Cubic Li3Mg5 from first principles

This crystal was derived from Li (Im-3m) by replacing 62.5% of the Li by Mg in an ordered pattern.

Method
PBEsol: plane-wave DFT (VASP), gave the structure
PET-MAD-S 1.6: machine-learned potential, relaxed for itself

Computing times, on virtual CPUs of a shared server
Method | k-points | One run
PBEsol (VASP) | 7×7×7 | not given
r2SCAN+D3(BJ) (GPAW) | 7×7×7 | 6.2 min on 8 CPUs
PET-MAD-S 1.6 | n/a | under 1 s on 1 CPU
One run is the wall time to compute the 8-atom cell from scratch, at fixed geometry with those k-points, plus any analysis of its bands, orbitals and charges, which differs between methods.

The density of states is a broadened average over interpolated bands, and can be 20% or more from the value at the Fermi level itself. PBEsol: This metal's shear constants change too much with the k-mesh or smearing to give.

Structure
Cubic, Im-3m (No. 229), with a = 6.908 Å
Mg 8c (1/4, 1/4, 1/4), 2a (0, 0, 0)
Li 6b (0, 0, 1/2)

Stability
At 0 K, PBEsol finds no imaginary vibration at the zone centre. Its PBEsol energy of mixing from Li and Mg in the Im-3m structure is −63 meV/atom.

Properties
Property | PBEsol | PET-MAD-S 1.6
Formation energy (eV/atom) | −0.046 | −0.040
Volume per atom (Å³) | 20.61 | 20.85
Bulk modulus (GPa) | 29 | 30
Density of states within 0.4 eV of E_F (states/eV per atom) | 0.35 | n/a

It has no band gap in PBEsol.